Relaxed structures: Mg2ZrRh

Films of Mg2ZrRh with (110) faces were cut to different thicknesses. Each has the bulk's composition, and bare surfaces. The in-plane lattice was held at the bulk's, and all atoms relaxed.

Mg2ZrRh (P4mm), relaxed in PBEsol (VASP):
{"group": "P4mm", "cell": {"a": 3.175, "c": 7.596}, "sites": [["Mg", "1a", 0, 0, 0.0107], ["Mg", "1b", 0.5, 0.5, 0.7259], ["Rh", "1b", 0.5, 0.5, 0.2222], ["Zr", "1a", 0, 0, 0.424]]}

The (110) surface of Mg2ZrRh (P4mm), 4.6 Å film, relaxed in r2SCAN (VASP):
8
Lattice="7.3738 0 0 0 4.5941 0 0 0 15.2897" pbc="T T F"
Zr 4.289 2.297 6.519
Mg 7.321 2.297 6.478
Mg 2.059 0 6.596
Rh 5.629 0 6.662
Rh 5.629 2.297 8.628
Mg 2.059 2.297 8.693
Zr 4.289 0 8.771
Mg 7.321 0 8.812

The (110) surface of Mg2ZrRh (P4mm), 4.6 Å film, relaxed in PBEsol (VASP):
8
Lattice="7.3459 0 0 0 4.5731 0 0 0 15.2897" pbc="T T F"
Zr 4.269 2.287 6.523
Mg 7.287 2.287 6.456
Mg 2.073 0 6.577
Rh 5.598 0 6.675
Rh 5.598 2.287 8.615
Mg 2.073 2.287 8.713
Zr 4.269 0 8.767
Mg 7.287 0 8.834

The (110) surface of Mg2ZrRh (P4mm), 6.9 Å film, relaxed in r2SCAN (VASP):
12
Lattice="7.3738 0 0 0 4.5941 0 0 0 17.5794" pbc="T T F"
Zr 4.358 2.297 6.444
Mg 2.015 0 6.505
Mg 7.34 2.297 6.478
Rh 5.669 0 6.685
Zr 4.188 0 8.79
Mg 7.3 0 8.79
Mg 2.064 2.297 8.79
Rh 5.58 2.297 8.79
Rh 5.669 0 10.895
Mg 2.015 0 11.074
Zr 4.358 2.297 11.136
Mg 7.34 2.297 11.101

The (110) surface of Mg2ZrRh (P4mm), 6.9 Å film, relaxed in PBEsol (VASP):
12
Lattice="7.3459 0 0 0 4.5731 0 0 0 17.5794" pbc="T T F"
Mg 2.043 0 6.485
Zr 4.334 2.287 6.474
Mg 7.306 2.287 6.466
Rh 5.626 0 6.701
Zr 4.155 0 8.79
Mg 7.273 0 8.79
Mg 2.069 2.287 8.79
Rh 5.561 2.287 8.79
Rh 5.626 0 10.878
Mg 2.043 0 11.095
Zr 4.334 2.287 11.105
Mg 7.306 2.287 11.114

The (110) surface of Mg2ZrRh (P4mm), 9.2 Å film, relaxed in r2SCAN (VASP):
16
Lattice="7.3738 0 0 0 4.5941 0 0 0 19.8691" pbc="T T F"
Zr 4.347 2.297 6.436
Mg 1.996 0 6.506
Mg 7.327 2.297 6.465
Rh 5.724 0 6.664
Zr 4.23 0 8.705
Mg 2.05 2.297 8.716
Mg 7.305 0 8.836
Rh 5.619 2.297 8.754
Mg 7.305 2.297 11.033
Rh 5.619 0 11.116
Mg 2.05 0 11.153
Zr 4.23 2.297 11.164
Rh 5.724 2.297 13.205
Zr 4.347 0 13.433
Mg 7.327 0 13.404
Mg 1.996 2.297 13.363

The (110) surface of Mg2ZrRh (P4mm), 9.2 Å film, relaxed in PBEsol (VASP):
16
Lattice="7.3459 0 0 0 4.5731 0 0 0 19.8691" pbc="T T F"
Mg 2.019 0 6.503
Zr 4.331 2.287 6.474
Mg 7.296 2.287 6.453
Rh 5.686 0 6.692
Zr 4.2 0 8.726
Mg 2.057 2.287 8.721
Mg 7.274 0 8.841
Rh 5.588 2.287 8.764
Mg 7.274 2.287 11.028
Mg 2.057 0 11.148
Rh 5.588 0 11.105
Zr 4.2 2.287 11.144
Rh 5.686 2.287 13.178
Zr 4.331 0 13.395
Mg 7.296 0 13.416
Mg 2.019 2.287 13.366
